Relaxed structures: C4H6N6O3

In C4H6N6O3, every O atom was replaced by S, Se or Te. Each began in the structure of C4H6N6O3, and the atoms and the lattice relaxed within its symmetry.

C4H6N6O3 (C2/c), relaxed in r2SCAN+rVV10:
{"group": "C2/c", "cell": {"a": 12.71, "b": 8.895, "c": 6.802, "beta": 114.63}, "sites": [["C", "8f", 0.054, 0.374, 0.7401], ["C", "8f", 0.1203, 0.2545, 0.6958], ["H", "8f", 0.0698, 0.0405, 0.9623], ["H", "8f", 0.2266, 0.2981, 0.3134], ["H", "8f", 0.2327, 0.1164, 0.22], ["N", "8f", 0.0623, 0.134, 0.6073], ["N", "8f", 0.0855, 0.4862, 0.2376], ["N", "8f", 0.2298, 0.2822, 0.7269], ["O", "4e", 0, 0.3992, 0.25], ["O", "8f", 0.1282, 0.0382, 0.5394]]}

C4H6N6S3 (C2/c), relaxed in rVV10:
{"group": "C2/c", "cell": {"a": 13.177, "b": 8.517, "c": 7.93, "beta": 90.43}, "sites": [["C", "8f", 0.0537, 0.3985, 0.2367], ["C", "8f", 0.1169, 0.2591, 0.1956], ["H", "8f", 0.0682, 0.0768, 0.4551], ["H", "8f", 0.2384, 0.335, 0.7691], ["H", "8f", 0.244, 0.3481, 0.3189], ["N", "8f", 0.0739, 0.1584, 0.0934], ["N", "8f", 0.0938, 0.4569, 0.732], ["N", "8f", 0.2117, 0.2514, 0.2637], ["S", "4e", 0, 0.3299, 0.75], ["S", "8f", 0.1486, 0.0098, 0.0138]]}

C4H6N6S3 (C2/c), relaxed in r2SCAN+rVV10:
{"group": "C2/c", "cell": {"a": 13.194, "b": 8.539, "c": 7.828, "beta": 90.02}, "sites": [["C", "8f", 0.0535, 0.395, 0.2628], ["C", "8f", 0.1166, 0.257, 0.3042], ["H", "8f", 0.0684, 0.076, 0.0445], ["H", "8f", 0.2397, 0.3338, 0.7268], ["H", "8f", 0.243, 0.3486, 0.1865], ["N", "8f", 0.0738, 0.1555, 0.4037], ["N", "8f", 0.0929, 0.4616, 0.7673], ["N", "8f", 0.2113, 0.252, 0.2396], ["S", "4e", 0, 0.3373, 0.75], ["S", "8f", 0.1473, 0.0089, 0.4824]]}

C4H6N6Se3 (C2/c), relaxed in rVV10:
{"group": "C2/c", "cell": {"a": 13.512, "b": 8.348, "c": 8.434, "beta": 94.22}, "sites": [["C", "8f", 0.0519, 0.3987, 0.2818], ["C", "8f", 0.1146, 0.2563, 0.3245], ["H", "8f", 0.0015, 0.1305, 0.4133], ["H", "8f", 0.243, 0.3585, 0.2502], ["H", "8f", 0.2456, 0.335, 0.6677], ["N", "8f", 0.0753, 0.1284, 0.3882], ["N", "8f", 0.093, 0.4593, 0.8082], ["N", "8f", 0.2114, 0.2631, 0.304], ["Se", "4e", 0, 0.3021, 0.75], ["Se", "8f", 0.1471, 0.0568, 0.9615]]}

C4H6N6Se3 (C2/c), relaxed in r2SCAN+rVV10:
{"group": "C2/c", "cell": {"a": 13.641, "b": 8.233, "c": 8.364, "beta": 92.53}, "sites": [["C", "8f", 0.0505, 0.3977, 0.2808], ["C", "8f", 0.1127, 0.2557, 0.324], ["H", "8f", 0.0004, 0.1254, 0.4091], ["H", "8f", 0.2396, 0.3641, 0.2558], ["H", "8f", 0.2493, 0.3308, 0.6626], ["N", "8f", 0.0736, 0.1251, 0.3851], ["N", "8f", 0.09, 0.4585, 0.8058], ["N", "8f", 0.2083, 0.2665, 0.3072], ["Se", "4e", 0, 0.3044, 0.75], ["Se", "8f", 0.1448, 0.056, 0.9591]]}
